Relaxed structures: Sc2O3

In Sc2O3, one Sc atom in 12 (site 3 of 3) was replaced by Cr or Pt. All runs used one cell of 30 atoms, in which the atoms and the lattice relaxed.

Cr substituting for Sc (site 3 of 3) in Sc2O3 (C2/m), 1 in 12, spin-polarized, relaxed in HSE06:
30
Lattice="0.001 -6.3391 0 6.5922 -1.5858 -0.0228 -1.4893 -3.1693 7.8057" pbc="T T T"
O 6.565 -7.891 -0.017
O 0.028 -3.204 0.023
O 4.245 -3.174 0.246
O 4.317 -6.334 0.341
Sc 2.308 -3.171 1.046
Sc 2.363 -6.339 1.085
Cr 6.019 -6.34 1.333
Sc 5.865 -3.167 1.45
O 1.215 -4.745 2.158
O 1.212 -1.598 2.186
O 5.642 -7.822 2.582
O 5.638 -4.856 2.579
O 3.316 -3.174 2.911
O 3.19 -6.335 2.989
Sc 1.064 -6.332 3.794
Sc 1.039 -3.179 3.789
Sc 4.043 -7.91 3.976
Sc 4.046 -4.769 3.976
O 1.82 -7.936 4.849
O 1.821 -4.743 4.854
O -0.564 -6.342 5.129
O -0.574 -3.167 5.118
O 3.854 -9.505 5.615
O 3.866 -6.343 5.62
Sc -0.811 -7.926 6.383
Sc -0.8 -4.753 6.365
Sc 2.787 -7.938 6.736
Sc 2.807 -4.74 6.753
O 0.867 -7.951 7.53
O 0.86 -4.729 7.536

Cr substituting for Sc (site 3 of 3) in Sc2O3 (C2/m), 1 in 12, spin-polarized, relaxed in PBEsol:
30
Lattice="0.0009 -6.3139 -0.0001 6.5598 -1.5794 -0.0198 -1.4785 -3.1566 7.7785" pbc="T T T"
O 6.531 -7.866 -0.015
O 0.028 -3.185 0.021
O 4.221 -3.162 0.249
O 4.302 -6.309 0.354
Sc 2.296 -3.158 1.043
Sc 2.352 -6.314 1.086
Cr 6.005 -6.314 1.316
Sc 5.824 -3.153 1.46
O 1.225 -4.724 2.152
O 1.21 -1.594 2.179
O 5.629 -7.774 2.578
O 5.621 -4.853 2.573
O 3.323 -3.16 2.892
O 3.178 -6.311 2.982
Sc 1.053 -6.306 3.774
Sc 1.025 -3.167 3.77
Sc 4.028 -7.877 3.974
Sc 4.029 -4.751 3.974
O 1.807 -7.906 4.833
O 1.81 -4.723 4.839
O -0.571 -6.317 5.105
O -0.581 -3.154 5.093
O 3.828 -9.468 5.598
O 3.838 -6.318 5.605
Sc -0.797 -4.734 6.347
Sc -0.808 -7.895 6.366
Sc 2.778 -7.908 6.714
Sc 2.797 -4.72 6.732
O 0.868 -7.922 7.502
O 0.863 -4.707 7.507

Cr substituting for Sc (site 3 of 3) in Sc2O3 (C2/m), 1 in 12, spin-polarized, relaxed in r2SCAN:
30
Lattice="0.0009 -6.3439 0 6.6005 -1.5869 -0.02 -1.4878 -3.1717 7.8181" pbc="T T T"
O 6.574 -7.9 -0.015
O 0.028 -3.203 0.022
O 4.324 -6.339 0.35
O 4.25 -3.177 0.252
Sc 2.311 -3.173 1.049
Sc 2.366 -6.344 1.089
Cr 6.032 -6.344 1.331
Sc 5.866 -3.169 1.46
O 1.223 -4.748 2.161
O 1.215 -1.6 2.189
O 5.653 -7.823 2.592
O 5.648 -4.865 2.588
O 3.329 -3.175 2.914
O 3.198 -6.341 2.996
Sc 1.062 -6.336 3.797
Sc 1.037 -3.181 3.793
Sc 4.053 -7.915 3.989
Sc 4.055 -4.773 3.989
O 1.82 -7.942 4.859
O 1.823 -4.746 4.863
O -0.566 -6.346 5.134
O -0.576 -3.17 5.124
O 3.859 -9.512 5.627
O 3.87 -6.348 5.633
Sc -0.808 -7.932 6.393
Sc -0.799 -4.756 6.378
Sc 2.794 -7.944 6.748
Sc 2.814 -4.743 6.765
O 0.872 -7.958 7.54
O 0.866 -4.732 7.545

Cr substituting for Sc (site 3 of 3) in Sc2O3 (C2/m), 1 in 12, spin-polarized, relaxed in r2SCAN+rVV10:
30
Lattice="0.0008 -6.3305 -0.0001 6.5785 -1.5835 -0.0174 -1.4799 -3.165 7.8025" pbc="T T T"
O 6.554 -7.884 -0.012
O 0.027 -3.196 0.021
O 4.235 -3.17 0.254
O 4.31 -6.326 0.354
Sc 2.302 -3.166 1.048
Sc 2.355 -6.331 1.089
Cr 6.013 -6.331 1.329
Sc 5.842 -3.162 1.463
O 1.223 -4.737 2.158
O 1.212 -1.597 2.186
O 5.637 -7.803 2.591
O 5.631 -4.858 2.586
O 3.323 -3.168 2.906
O 3.188 -6.328 2.99
Sc 1.058 -6.322 3.788
Sc 1.035 -3.175 3.783
Sc 4.041 -7.898 3.985
Sc 4.042 -4.763 3.985
O 1.813 -7.926 4.853
O 1.818 -4.736 4.856
O -0.564 -6.332 5.122
O -0.574 -3.164 5.11
O 3.847 -9.493 5.617
O 3.856 -6.334 5.623
Sc -0.798 -7.916 6.377
Sc -0.793 -4.746 6.367
Sc 2.791 -7.928 6.737
Sc 2.809 -4.733 6.752
O 0.872 -7.941 7.525
O 0.867 -4.721 7.529

Pt substituting for Sc (site 3 of 3) in Sc2O3 (C2/m), 1 in 12, spin-polarized, relaxed in HSE06:
30
Lattice="-0.0158 -6.4015 0.0632 6.5955 -1.5839 -0.0094 -1.5021 -3.2823 7.8932" pbc="T T T"
O 4.225 -3.175 0.278
O 4.28 -6.341 0.368
Sc 2.304 -3.163 1.072
Sc 2.365 -6.391 1.178
Pt 6.017 -6.438 1.358
Sc 5.899 -3.247 1.444
O 1.241 -1.637 2.196
O 1.207 -4.865 2.274
O 5.645 -4.914 2.637
O 5.635 -8.14 2.817
O 3.237 -3.274 2.996
O 3.21 -6.446 3.069
Sc 1.017 -6.472 3.898
Sc 1.06 -3.26 3.872
Sc 4.013 -8.045 4.093
Sc 4.034 -4.858 4.054
O 1.784 -4.84 4.95
O 1.807 -8.051 4.963
O -0.589 -3.204 5.174
O -0.556 -6.46 5.269
O 3.855 -6.427 5.7
O 3.814 -9.628 5.765
Sc -0.78 -4.831 6.422
Sc -0.864 -8.017 6.532
Sc 2.745 -8.046 6.845
Sc 2.793 -4.852 6.832
O 0.87 -4.812 7.641
O 0.817 -8.097 7.691
O -1.432 -6.31 7.825
O 5.018 -4.856 7.855

Pt substituting for Sc (site 3 of 3) in Sc2O3 (C2/m), 1 in 12, spin-polarized, relaxed in PBEsol:
30
Lattice="-0.0122 -6.3774 0.0593 6.5612 -1.5815 -0.0042 -1.4851 -3.2646 7.8707" pbc="T T T"
O 4.2 -3.167 0.287
O 4.262 -6.321 0.373
Sc 2.294 -3.162 1.077
Sc 2.357 -6.375 1.178
Pt 6.009 -6.416 1.34
Sc 5.864 -3.238 1.449
O 1.243 -1.63 2.193
O 1.232 -4.839 2.268
O 5.639 -4.908 2.643
O 5.627 -8.089 2.806
O 3.241 -3.259 2.988
O 3.208 -6.42 3.063
Sc 1.017 -6.446 3.882
Sc 1.051 -3.241 3.857
Sc 4.007 -8.012 4.095
Sc 4.025 -4.836 4.056
O 1.806 -8.016 4.947
O 1.76 -4.82 4.944
O -0.565 -6.441 5.24
O -0.592 -3.176 5.15
O 3.835 -6.399 5.686
O 3.786 -9.597 5.751
Sc -0.755 -4.805 6.388
Sc -0.867 -7.984 6.532
Sc 2.742 -8.012 6.826
Sc 2.785 -4.835 6.815
O 0.874 -4.796 7.621
O 0.825 -8.07 7.663
O -1.428 -6.267 7.789
O 4.998 -4.852 7.823

Pt substituting for Sc (site 3 of 3) in Sc2O3 (C2/m), 1 in 12, spin-polarized, relaxed in r2SCAN:
30
Lattice="-0.0137 -6.4083 0.0605 6.603 -1.5877 -0.0054 -1.497 -3.2818 7.9075" pbc="T T T"
O 4.229 -3.18 0.286
O 4.284 -6.349 0.37
Sc 2.309 -3.171 1.079
Sc 2.369 -6.402 1.181
Pt 6.033 -6.446 1.356
Sc 5.904 -3.251 1.45
O 1.247 -1.638 2.201
O 1.223 -4.866 2.28
O 5.661 -4.922 2.65
O 5.651 -8.147 2.827
O 3.25 -3.276 3.003
O 3.225 -6.452 3.073
Sc 1.021 -6.478 3.902
Sc 1.059 -3.259 3.877
Sc 4.027 -8.053 4.107
Sc 4.045 -4.861 4.067
O 1.814 -8.057 4.971
O 1.783 -4.843 4.961
O -0.589 -3.198 5.179
O -0.556 -6.467 5.274
O 3.862 -6.431 5.712
O 3.819 -9.639 5.778
Sc -0.769 -4.831 6.427
Sc -0.864 -8.022 6.55
Sc 2.801 -4.856 6.844
Sc 2.756 -8.05 6.857
O 0.825 -8.104 7.7
O 0.877 -4.817 7.653
O -1.435 -6.305 7.832
O 5.03 -4.871 7.867

Pt substituting for Sc (site 3 of 3) in Sc2O3 (C2/m), 1 in 12, spin-polarized, relaxed in r2SCAN+rVV10:
30
Lattice="-0.0114 -6.3935 0.0575 6.5794 -1.5864 -0.0029 -1.4865 -3.2703 7.8906" pbc="T T T"
O 4.214 -3.173 0.289
O 4.271 -6.338 0.372
Sc 2.3 -3.168 1.079
Sc 2.359 -6.391 1.177
Pt 6.017 -6.433 1.352
Sc 5.88 -3.244 1.451
O 1.244 -1.636 2.199
O 1.228 -4.852 2.275
O 5.645 -4.915 2.648
O 5.638 -8.123 2.819
O 3.245 -3.267 2.995
O 3.216 -6.437 3.066
Sc 1.023 -6.46 3.892
Sc 1.057 -3.247 3.866
Sc 4.019 -8.033 4.101
Sc 4.035 -4.849 4.062
O 1.813 -8.036 4.962
O 1.774 -4.83 4.955
O -0.585 -3.185 5.164
O -0.554 -6.45 5.256
O 3.851 -6.414 5.7
O 3.808 -9.619 5.764
Sc -0.756 -4.815 6.409
Sc -0.853 -8.001 6.535
Sc 2.758 -8.029 6.844
Sc 2.796 -4.842 6.831
O 0.878 -4.806 7.637
O 0.83 -8.084 7.681
O -1.433 -6.287 7.809
O 5.023 -4.862 7.852
